Relaxed structures: CuO

One point defect at a time was put into CuO: O vacancy; O interstitial. The perfect cell has 32 atoms. Its lattice was held, and the atoms relaxed.

A neutral O vacancy in CuO (P42/mmc), 32-atom cell, relaxed in PBE (Quantum ESPRESSO):
{"group": "I-42m", "cell": {"a": 8.327, "c": 10.32}, "sites": [["Cu", "8i", 0.1173, 0.1173, 0.8869], ["Cu", "8i", 0.1255, 0.1255, 0.3714], ["Cu", "16j", 0.1208, 0.3703, 0.1242], ["O", "2b", 0, 0, 0.5], ["O", "4c", 0, 0.5, 0], ["O", "4d", 0, 0.5, 0.25], ["O", "4e", 0, 0, 0.2398], ["O", "8i", 0.2438, 0.2438, 0.2449], ["O", "8i", 0.2486, 0.2486, 0.9976]]}

A neutral O interstitial in CuO (P42/mmc), 32-atom cell, relaxed in PBE (Quantum ESPRESSO):
{"group": "I222", "cell": {"a": 8.327, "b": 8.327, "c": 10.32}, "sites": [["Cu", "8k", 0.1206, 0.3783, 0.372], ["Cu", "8k", 0.1252, 0.1238, 0.6214], ["Cu", "8k", 0.1258, 0.1227, 0.1216], ["Cu", "8k", 0.1287, 0.3531, 0.8596], ["O", "2a", 0, 0, 0], ["O", "2b", 0, 0.5, 0.5], ["O", "2c", 0, 0, 0.5], ["O", "4g", 0, 0.4139, 0], ["O", "4i", 0, 0, 0.25], ["O", "4j", 0, 0.5, 0.2488], ["O", "8k", 0.2377, 0.2614, 0.2401], ["O", "8k", 0.2399, 0.2593, 0.495]]}
